Relaxed structures: IrCoAl2

A uniaxial stress strained IrCoAl2 along [100]. Positive strain is tensile. The atoms and the rest of the lattice relaxed, so that the only stress is the imposed one.

IrCoAl2 (P4/mmm), +0.8% uniaxial strain along [100], spin-polarized, relaxed in PBEsol (VASP):
{"group": "Pmmm", "cell": {"a": 2.915, "b": 2.946, "c": 5.778}, "sites": [["Al", "2q", 0, 0, 0.2346], ["Co", "1f", 0.5, 0.5, 0], ["Ir", "1h", 0.5, 0.5, 0.5]]}

IrCoAl2 (P4/mmm), +1.6% uniaxial strain along [100], spin-polarized, relaxed in PBEsol (VASP):
{"group": "Pmmm", "cell": {"a": 2.908, "b": 2.969, "c": 5.766}, "sites": [["Al", "2q", 0, 0, 0.2348], ["Co", "1f", 0.5, 0.5, 0], ["Ir", "1h", 0.5, 0.5, 0.5]]}

IrCoAl2 (P4/mmm), +2.4% uniaxial strain along [100], spin-polarized, relaxed in PBEsol (VASP):
{"group": "Pmmm", "cell": {"a": 2.899, "b": 2.993, "c": 5.755}, "sites": [["Al", "2q", 0, 0, 0.2349], ["Co", "1f", 0.5, 0.5, 0], ["Ir", "1h", 0.5, 0.5, 0.5]]}

IrCoAl2 (P4/mmm), +2.4% uniaxial strain along [100], other dimensions held, spin-polarized, relaxed in PBEsol (VASP):
{"group": "Pmmm", "cell": {"a": 2.923, "b": 2.993, "c": 5.789}, "sites": [["Al", "2q", 0, 0, 0.2352], ["Co", "1f", 0.5, 0.5, 0], ["Ir", "1h", 0.5, 0.5, 0.5]]}
